Magnetic moments of La3CoNi2Hg (Cmcm)

The starting structure is that of La3Ni3Zn (Cmcm), with the Ni on one of its sites replaced by Co, and Zn replaced by Hg.

VASP relaxed the atoms and the lattice in PBE, with PBE PAW potentials (Co, Ni_pv, La, Hg), a 520 eV cutoff, Gaussian smearing of 0.1 eV and 7×7×2 k-points along the computed cell's own vectors. The spins are collinear and spin–orbit coupling is left out, so no moment has an orbital part. An atom's moment is the part within a sphere round it, so the atoms' moments needn't add up to the cell's.

Computing times, on virtual CPUs of a shared Intel Xeon server
Method | k-points | Work | Runs | Total CPU time
PBE (VASP) | 7×7×2 | 1 cell of 14 atoms, relaxed | 8 | 43 h
A total includes any relaxation, mostly from another method's geometry, and further runs for band edges, spin states, other properties or references, whose cells and meshes can differ.

The PBE formation energy is against the pure elements, each relaxed by the same method, and has no fitted corrections. In a test on known compounds, such values lay typically 0.05 eV per atom from measured enthalpies, and over 0.18 in one case of ten. It doesn't show whether the crystal is stable against other compounds.

The crystal is orthorhombic (Cmcm). Its 14-atom cell in extended XYZ format, in Å:
14
Lattice="2.1401 -5.3015 0 2.1401 5.3015 0 0 0 13.7263" pbc="T T T"
Co 2.14 -2.509 10.295
Co 2.14 2.509 3.432
Ni 2.14 1.045 5.439
Ni 2.14 -1.045 8.287
Ni 2.14 -1.045 12.302
Ni 2.14 1.045 1.424
La 2.14 2.123 12.25
La 2.14 -2.123 1.476
La 2.14 -5.087 3.432
La 2.14 5.087 10.295
La 2.14 -2.123 5.387
La 2.14 2.123 8.339
Hg 0 0 0
Hg 0 0 6.863

Spin moments in μB, in the same order of atoms:
PBE: 0.00 0.00 0.00 0.00 0.00 0.00 0.00 0.00 0.00 0.00 0.00 0.00 0.00 0.00

Net spin moment of the 14-atom cell: PBE gives 0.00 μB
Formation energy: PBE gives −0.282 eV/atom
Volume: PBE gives 22.25 Å³ per atom

In PBE the state given has no atom with a moment of 0.1 μB or more, and no gap or one of under 0.1 eV. Its spins started with sizes of 2.5 μB on Co and 1.5 μB on Ni. The crystal was first relaxed from a start with parallel spins, and two other patterns of signs were then tried at that geometry. Both ended with much the same moments as the first. An order that wasn't tried may lie lower. The relaxation kept the symmetry of the atoms and their starting spins. Any distortions of under 0.02 Å were then averaged out.